K3NbO4 (I4/mmm)

This crystal was built from Li3NbO4 (I4/mmm) by replacing Li by K.

Method
Structure relaxed by PBEsol in the program Quantum ESPRESSO. Relaxed separately: the hybrid HSE06 (VASP) and the machine-learned potential MACE-MPA-0.

Computing times, on virtual CPUs of a shared AMD EPYC server
Method | k-points | One run
PBEsol (Quantum ESPRESSO) | 6×6×6 | 5 min on 2 CPUs
r2SCAN (VASP) | 6×6×6 | not given
TASK (VASP) | 6×6×6 | not given
Hartree-Fock (VASP) | 4×4×4 | not given
HSE06 (VASP) | 4×4×4 | not given
MACE-MPA-0 | n/a | under 1 s on 1 CPU
PBEsol+DMFT (w2dynamics) | 8×8×8 | not given
One run is the wall time to compute the 8-atom cell from scratch, at fixed geometry with those k-points, plus any analysis of its bands, orbitals and charges, which differs between methods. Semilocal runs correct the energies, forces and stresses of HSE06 (VASP) for a coarse k-mesh, and a single run's time leaves them out. DMFT's k-points and times are for primitive cells, which can have fewer atoms, and one run covers its bands and all the iterations of its loop.

The cell's proportions changed by 22% as it relaxed. A machine-learned potential finds that this structure, once disturbed, distorts and gains at least 426 meV per atom. The HSE06 k-mesh is coarse, which can put its gap about 0.05 eV off.

Structure
data_K3NbO4
_symmetry_space_group_name_H-M 'I4/mmm'
_symmetry_Int_Tables_number 139
_cell_length_a 4.645
_cell_length_b 4.645
_cell_length_c 11.688
_cell_angle_alpha 90
_cell_angle_beta 90
_cell_angle_gamma 90
loop_
_atom_site_label
_atom_site_fract_x
_atom_site_fract_y
_atom_site_fract_z
K1 0 0 0
K2 0 0.5 0.25
O1 0 0.5 0
O2 0 0 0.3397
Nb1 0 0 0.5

Stability
At 0 K, PBEsol finds it unstable, with imaginary vibration at the zone centre (down to 511i cm⁻¹).

Properties
Band gap (eV): PBEsol gives 0.77, HSE06 gives 1.90
Formation energy (eV/atom): PBEsol gives −1.821, HSE06 gives −1.773, MACE-MPA-0 gives −1.859
Volume per atom (Å³): PBEsol gives 15.76, HSE06 gives 16.21, MACE-MPA-0 gives 16.76
Bulk modulus (GPa): MACE-MPA-0 gives 66
Shear modulus (GPa): MACE-MPA-0 gives 36
Debye temperature from elasticity (K): MACE-MPA-0 gives 423

In PBEsol the gap is direct; the valence edge is mainly O p; the conduction edge is mainly Nb d. Hartree-Fock typically makes a semiconductor's gap 5.9 eV too wide. Hartree-Fock in the program VASP disagrees on the band gap, giving 10.08 eV. Dynamical mean-field theory (PBEsol+DMFT in w2dynamics; U = 3.1 eV and J = 0.48 eV on Nb d; a static U of 8 eV on O p) describes the paramagnet at 600 K. Such results depend on U and J, and a gap is typically 0.6 eV off. The paramagnet is an insulator, whose states are 8% Nb d just below the gap and 89% just above. It has a gap of about 1.7 eV and no large unscreened d moment.